Relaxed structures: IrCo2Ni

In IrCo2Ni, every Ir atom was replaced by Cu or Pt. Each began in the structure of IrCo2Ni, and the atoms and the lattice relaxed within its symmetry.

IrCo2Ni (P3m1), spin-polarized, relaxed in PBEsol (Quantum ESPRESSO):
{"group": "P3m1", "cell": {"a": 2.583, "c": 8.068}, "sites": [["Co", "1b", "1/3", "2/3", 0.613], ["Co", "1c", "2/3", "1/3", 0.3771], ["Ir", "1c", "2/3", "1/3", 0.8726], ["Ni", "1b", "1/3", "2/3", 0.1373]]}

CuCo2Ni (P3m1), held on the lattice of IrCo2Ni, spin-polarized, relaxed in PBEsol (Quantum ESPRESSO):
{"group": "P3m1", "cell": {"a": 2.583, "c": 8.066}, "sites": [["Co", "1b", "1/3", "2/3", 0.6144], ["Co", "1c", "2/3", "1/3", 0.3777], ["Cu", "1c", "2/3", "1/3", 0.8748], ["Ni", "1b", "1/3", "2/3", 0.1331]]}
